Relaxed structures: HgCoC4N4Se4

In HgCoC4N4Se4, one N atom in 8 was replaced by O, P or S. All runs used one cell of 28 atoms, in which the atoms and the lattice relaxed.

HgCoC4N4Se4 (P1), spin-polarized, relaxed in r2SCAN:
28
Lattice="-5.6319 -5.6332 -2.4385 5.6298 -5.6305 -2.4396 -0.0009 -0.0013 9.7592" pbc="T T T"
N 1.498 -6.102 -2.558
C 2.418 -6.412 -1.915
C -2.42 -4.851 -1.914
Se -1.296 -9.447 -1.527
Se 3.812 -6.925 -0.91
Se -3.814 -4.34 -0.909
C -0.783 -8.052 -0.524
C 0.781 -3.212 -0.524
Hg 0 0 0.001
N -0.473 -7.132 0.118
N 0.47 -4.133 0.118
Co -0.002 -5.632 1.22
N 1.498 -6.103 2.322
N -1.501 -5.161 2.322
C 2.418 -6.413 2.965
C -2.421 -4.851 2.966
Se -1.297 -9.447 3.352
Se 1.294 -1.819 3.352
Se 3.811 -6.925 3.969
Se -3.814 -4.34 3.971
C -0.784 -8.053 4.356
C 0.78 -3.213 4.355
Hg 0 -0.001 4.88
N -0.473 -7.132 4.998
N 0.469 -4.133 4.997
Co -0.002 -5.633 6.099
N -1.501 -5.162 7.202
Se 1.293 -1.82 8.231

HgCoC4N4Se4 (P1), spin-polarized, relaxed in PBEsol:
28
Lattice="-5.577 -5.5771 -2.4283 5.5768 -5.5767 -2.4286 -0.0003 -0.0004 9.7146" pbc="T T T"
N 1.47 -6.02 -2.564
C 2.393 -6.312 -1.9
C -2.393 -4.842 -1.899
Se -1.22 -9.36 -1.559
Se 3.783 -6.797 -0.869
Se -3.783 -4.357 -0.868
C -0.736 -7.97 -0.529
C 0.735 -3.184 -0.529
Hg 0 0 0
N -0.444 -7.047 0.135
N 0.444 -4.107 0.135
Co 0 -5.577 1.214
N 1.47 -6.021 2.294
N -1.47 -5.133 2.294
C 2.393 -6.312 2.958
C -2.393 -4.842 2.958
Se -1.22 -9.36 3.298
Se 1.22 -1.794 3.298
Se 3.783 -6.797 3.989
Se -3.783 -4.357 3.989
C -0.736 -7.97 4.329
C 0.735 -3.184 4.329
Hg 0 0 4.857
N -0.444 -7.047 4.993
N 0.444 -4.107 4.993
Co 0 -5.577 6.072
N -1.47 -5.133 7.151
Se 1.22 -1.795 8.155

O substituting for N in HgCoC4N4Se4 (P1), 1 in 8, spin-polarized, relaxed in r2SCAN:
28
Lattice="-5.6322 -5.6397 -2.4344 5.6507 -5.672 -2.4093 0.0232 0.0009 9.6809" pbc="T T T"
N 1.428 -6.35 -2.356
C -2.336 -4.809 -1.941
C 2.363 -6.605 -1.704
Se -1.233 -9.468 -1.564
Se -3.654 -4.205 -1.031
Se 3.859 -7.005 -0.775
C -0.789 -8.069 -0.534
C 0.807 -3.245 -0.491
N -0.522 -7.152 0.132
N 0.465 -4.171 0.127
Co -0.009 -5.669 1.238
N 1.518 -6.142 2.3
N -1.5 -5.191 2.342
Hg -5.586 -5.608 2.367
C 2.444 -6.439 2.94
C -2.412 -4.868 2.989
Se -1.274 -9.363 3.293
Se 1.316 -1.776 3.285
Se 3.852 -6.941 3.929
Se -3.812 -4.334 3.975
C 0.74 -3.183 4.243
C -0.709 -8.025 4.36
N 0.394 -4.114 4.855
N -0.368 -7.121 5.013
Co 0.346 -5.642 5.97
Hg 5.294 -5.82 6.997
O -1.415 -5.202 7.121
Se 1.371 -1.834 8.22

O substituting for N in HgCoC4N4Se4 (P1), 1 in 8, spin-polarized, relaxed in PBEsol:
28
Lattice="-5.5113 -5.5321 -2.4294 5.6037 -5.6456 -2.3867 0.0379 -0.0311 9.7001" pbc="T T T"
N 1.455 -6.212 -2.348
C -2.298 -4.777 -1.935
C 2.396 -6.479 -1.696
Se -1.068 -9.395 -1.577
Se -3.649 -4.216 -1.023
Se 3.881 -6.898 -0.748
C -0.66 -7.989 -0.53
C 0.799 -3.231 -0.51
Hg 0.126 -11.167 0.02
N 0.491 -4.154 0.147
N -0.419 -7.064 0.151
Co 0.032 -5.607 1.247
N 1.515 -6.065 2.303
N -1.418 -5.154 2.346
C 2.43 -6.361 2.974
C -2.329 -4.844 3.017
Se -1.094 -9.293 3.304
Se 1.23 -1.779 3.267
Se 3.819 -6.855 4.004
Se -3.722 -4.332 4.035
C 0.701 -3.168 4.277
C -0.582 -7.954 4.403
N 0.39 -4.089 4.939
N -0.279 -7.045 5.082
Co 0.344 -5.579 6.053
Hg 5.346 -5.812 7.05
O -1.34 -5.18 7.15
Se 1.324 -1.864 8.163

P substituting for N in HgCoC4N4Se4 (P1), 1 in 8, spin-polarized, relaxed in r2SCAN:
28
Lattice="-5.8814 -5.8844 -2.418 5.3535 -5.2901 -2.5592 -0.1353 -0.2133 10.3835" pbc="T T T"
N 1.2 -5.937 -2.64
C 2.071 -6.217 -1.919
C -2.868 -4.821 -1.844
Se -1.854 -9.453 -1.352
Se 3.398 -6.677 -0.81
Se -4.069 -4.891 -0.552
C -1.212 -8.075 -0.401
C 0.52 -3.266 -0.414
N -0.817 -7.165 0.21
N 0.159 -4.173 0.222
Hg -0.076 -0.085 0.306
Co -0.321 -5.674 1.317
N 1.199 -6.086 2.422
N -1.799 -5.305 2.493
Hg -5.914 -6.001 2.698
C 2.12 -6.246 3.116
C -2.715 -5.126 3.191
Se 1.179 -2.024 3.627
Se -1.752 -9.635 3.986
Se 3.504 -6.545 4.215
Se -4.09 -4.808 4.294
C 0.657 -3.395 4.655
C -1.157 -8.225 4.916
N 0.357 -4.321 5.296
N -0.79 -7.276 5.486
Co -0.265 -5.722 6.453
P -2.105 -4.62 7.303
Se 0.971 -2.102 8.993

S substituting for N in HgCoC4N4Se4 (P1), 1 in 8, spin-polarized, relaxed in r2SCAN:
28
Lattice="-5.6928 -5.575 -2.4688 5.8479 -5.7445 -2.429 0.0299 -0.0103 9.8423" pbc="T T T"
N 1.71 -6.075 -2.455
Hg 5.775 -5.712 -2.27
C -2.414 -4.898 -1.945
C 2.589 -6.425 -1.775
Se -1.1 -9.428 -1.534
Se -3.728 -4.232 -1.013
Se 3.948 -6.992 -0.752
C -0.661 -8.065 -0.455
C 0.582 -3.216 -0.51
N -0.409 -7.158 0.231
N 0.347 -4.133 0.169
Co 0.013 -5.631 1.317
N 1.608 -6.027 2.312
Hg 5.829 -5.73 2.453
N -1.483 -5.21 2.454
C 2.539 -6.368 2.922
C -2.437 -4.877 3.035
Se -1.029 -9.471 3.431
Se 1.296 -1.809 3.374
Se 3.915 -6.942 3.922
Se -3.87 -4.324 3.965
C -0.309 -8.109 4.345
C 0.91 -3.194 4.444
N 0.144 -7.212 4.937
N 0.699 -4.119 5.12
Co 0.369 -5.705 6.126
S -1.76 -5.877 6.829
Se 1.016 -1.834 8.283
